Relaxed structures: AgInTe2

In AgInTe2, one Ag atom in 10 was replaced by Rh, Hf or Re. All runs used one cell of 40 atoms, in which the atoms and the lattice relaxed.

AgInTe2 (I-42d), relaxed in r2SCAN+D3(BJ):
{"group": "I-42d", "cell": {"a": 6.479, "c": 12.758}, "sites": [["Ag", "4a", 0, 0, 0], ["In", "4b", 0, 0, 0.5], ["Te", "8d", 0.2464, 0.75, 0.125]]}

Rh substituting for Ag in AgInTe2 (I-42d), 1 in 10, spin-polarized, relaxed in r2SCAN:
{"group": "I-4", "cell": {"a": 14.535, "c": 12.808}, "sites": [["Ag", "2b", 0, 0, 0.5], ["Ag", "8g", 0.0996, 0.1995, 0.2497], ["Ag", "8g", 0.1001, 0.6971, 0.9965], ["In", "2a", 0, 0, 0], ["In", "2c", 0, 0.5, 0.25], ["In", "8g", 0.0979, 0.6982, 0.5024], ["In", "8g", 0.102, 0.2005, 0.7505], ["Rh", "2d", 0, 0.5, 0.75], ["Te", "8g", 0.0488, 0.3488, 0.1243], ["Te", "8g", 0.0488, 0.3593, 0.6346], ["Te", "8g", 0.049, 0.8497, 0.3764], ["Te", "8g", 0.0505, 0.8491, 0.8746], ["Te", "8g", 0.2468, 0.2509, 0.3773]]}

Rh substituting for Ag in AgInTe2 (I-42d), 1 in 10, spin-polarized, relaxed in PBEsol (doubtful):
{"group": "I-4", "cell": {"a": 14.358, "c": 12.705}, "sites": [["Ag", "2b", 0, 0, 0.5], ["Ag", "8g", 0.0997, 0.6968, 0.9962], ["Ag", "8g", 0.1005, 0.2, 0.2486], ["In", "2a", 0, 0, 0], ["In", "2c", 0, 0.5, 0.25], ["In", "8g", 0.0965, 0.6986, 0.5037], ["In", "8g", 0.103, 0.1997, 0.7501], ["Rh", "2d", 0, 0.5, 0.75], ["Te", "8g", 0.0452, 0.8503, 0.3761], ["Te", "8g", 0.0481, 0.347, 0.1235], ["Te", "8g", 0.0511, 0.3627, 0.6369], ["Te", "8g", 0.0525, 0.8476, 0.8746], ["Te", "8g", 0.2442, 0.2523, 0.3782]]}

Rh substituting for Ag in AgInTe2 (I-42d), 1 in 10, spin-polarized, relaxed in r2SCAN+D3(BJ):
{"group": "I-4", "cell": {"a": 14.448, "c": 12.725}, "sites": [["Ag", "2b", 0, 0, 0.5], ["Ag", "8g", 0.0998, 0.1996, 0.2493], ["Ag", "8g", 0.1003, 0.6971, 0.9965], ["In", "2a", 0, 0, 0], ["In", "2c", 0, 0.5, 0.25], ["In", "8g", 0.0977, 0.6983, 0.5025], ["In", "8g", 0.1022, 0.2003, 0.7505], ["Rh", "2d", 0, 0.5, 0.75], ["Te", "8g", 0.0485, 0.8497, 0.3763], ["Te", "8g", 0.0487, 0.3485, 0.1242], ["Te", "8g", 0.0491, 0.3592, 0.6346], ["Te", "8g", 0.0507, 0.8489, 0.8747], ["Te", "8g", 0.2465, 0.251, 0.3774]]}

Hf substituting for Ag in AgInTe2 (I-42d), 1 in 10, spin-polarized, relaxed in r2SCAN:
{"group": "I-4", "cell": {"a": 14.604, "c": 12.994}, "sites": [["Ag", "2b", 0, 0, 0.5], ["Ag", "8g", 0.097, 0.7012, 0], ["Ag", "8g", 0.0992, 0.2, 0.251], ["Hf", "2d", 0, 0.5, 0.75], ["In", "2a", 0, 0, 0], ["In", "2c", 0, 0.5, 0.25], ["In", "8g", 0.1018, 0.7008, 0.4959], ["In", "8g", 0.1026, 0.1966, 0.7569], ["Te", "8g", 0.0483, 0.348, 0.1266], ["Te", "8g", 0.0486, 0.8531, 0.3742], ["Te", "8g", 0.0516, 0.3515, 0.6279], ["Te", "8g", 0.0529, 0.8502, 0.8756], ["Te", "8g", 0.2453, 0.2514, 0.378]]}

Hf substituting for Ag in AgInTe2 (I-42d), 1 in 10, spin-polarized, relaxed in PBEsol:
{"group": "I-4", "cell": {"a": 14.415, "c": 12.933}, "sites": [["Ag", "2b", 0, 0, 0.5], ["Ag", "8g", 0.0974, 0.701, 0.9992], ["Ag", "8g", 0.0992, 0.2005, 0.2509], ["Hf", "2d", 0, 0.5, 0.75], ["In", "2a", 0, 0, 0], ["In", "2c", 0, 0.5, 0.25], ["In", "8g", 0.1024, 0.1959, 0.7574], ["In", "8g", 0.1027, 0.701, 0.4952], ["Te", "8g", 0.0458, 0.854, 0.3745], ["Te", "8g", 0.0467, 0.3458, 0.1265], ["Te", "8g", 0.0523, 0.353, 0.6272], ["Te", "8g", 0.0559, 0.8495, 0.8757], ["Te", "8g", 0.2428, 0.2525, 0.378]]}

Hf substituting for Ag in AgInTe2 (I-42d), 1 in 10, spin-polarized, relaxed in r2SCAN+D3(BJ):
{"group": "I-4", "cell": {"a": 14.513, "c": 12.91}, "sites": [["Ag", "2b", 0, 0, 0.5], ["Ag", "8g", 0.0972, 0.7007, 0.9996], ["Ag", "8g", 0.0995, 0.2002, 0.2508], ["Hf", "2d", 0, 0.5, 0.75], ["In", "2a", 0, 0, 0], ["In", "2c", 0, 0.5, 0.25], ["In", "8g", 0.1017, 0.7011, 0.4957], ["In", "8g", 0.1026, 0.1965, 0.757], ["Te", "8g", 0.048, 0.8532, 0.374], ["Te", "8g", 0.0482, 0.3478, 0.1265], ["Te", "8g", 0.0517, 0.351, 0.6275], ["Te", "8g", 0.0533, 0.85, 0.8756], ["Te", "8g", 0.245, 0.2515, 0.3782]]}

Re substituting for Ag in AgInTe2 (I-42d), 1 in 10, spin-polarized, relaxed in r2SCAN:
{"group": "I-4", "cell": {"a": 14.532, "c": 12.9}, "sites": [["Ag", "2b", 0, 0, 0.5], ["Ag", "8g", 0.0975, 0.6995, 0.9979], ["Ag", "8g", 0.0995, 0.199, 0.251], ["In", "2a", 0, 0, 0], ["In", "2c", 0, 0.5, 0.25], ["In", "8g", 0.0978, 0.6983, 0.5009], ["In", "8g", 0.1032, 0.2007, 0.7528], ["Re", "2d", 0, 0.5, 0.75], ["Te", "8g", 0.049, 0.3482, 0.1258], ["Te", "8g", 0.0496, 0.8507, 0.3759], ["Te", "8g", 0.0502, 0.363, 0.6353], ["Te", "8g", 0.0509, 0.8496, 0.8742], ["Te", "8g", 0.2456, 0.2509, 0.3794]]}

Re substituting for Ag in AgInTe2 (I-42d), 1 in 10, spin-polarized, relaxed in PBEsol (doubtful):
{"group": "I-4", "cell": {"a": 14.35, "c": 12.849}, "sites": [["Ag", "2b", 0, 0, 0.5], ["Ag", "8g", 0.0974, 0.6991, 0.9982], ["Ag", "8g", 0.0995, 0.1987, 0.2504], ["In", "2a", 0, 0, 0], ["In", "2c", 0, 0.5, 0.25], ["In", "8g", 0.097, 0.6984, 0.5001], ["In", "8g", 0.1044, 0.1995, 0.7545], ["Re", "2d", 0, 0.5, 0.75], ["Te", "8g", 0.0469, 0.8522, 0.3756], ["Te", "8g", 0.0479, 0.3461, 0.126], ["Te", "8g", 0.0522, 0.3649, 0.636], ["Te", "8g", 0.0532, 0.8481, 0.8746], ["Te", "8g", 0.2422, 0.2512, 0.3803]]}

Re substituting for Ag in AgInTe2 (I-42d), 1 in 10, spin-polarized, relaxed in r2SCAN+D3(BJ):
{"group": "I-4", "cell": {"a": 14.441, "c": 12.816}, "sites": [["Ag", "2b", 0, 0, 0.5], ["Ag", "8g", 0.0978, 0.6992, 0.9978], ["Ag", "8g", 0.0997, 0.199, 0.2506], ["In", "2a", 0, 0, 0], ["In", "2c", 0, 0.5, 0.25], ["In", "8g", 0.0975, 0.6985, 0.5009], ["In", "8g", 0.1034, 0.2006, 0.7528], ["Re", "2d", 0, 0.5, 0.75], ["Te", "8g", 0.049, 0.348, 0.1256], ["Te", "8g", 0.0491, 0.8508, 0.3757], ["Te", "8g", 0.0506, 0.3625, 0.635], ["Te", "8g", 0.051, 0.8493, 0.8742], ["Te", "8g", 0.2452, 0.2509, 0.3795]]}
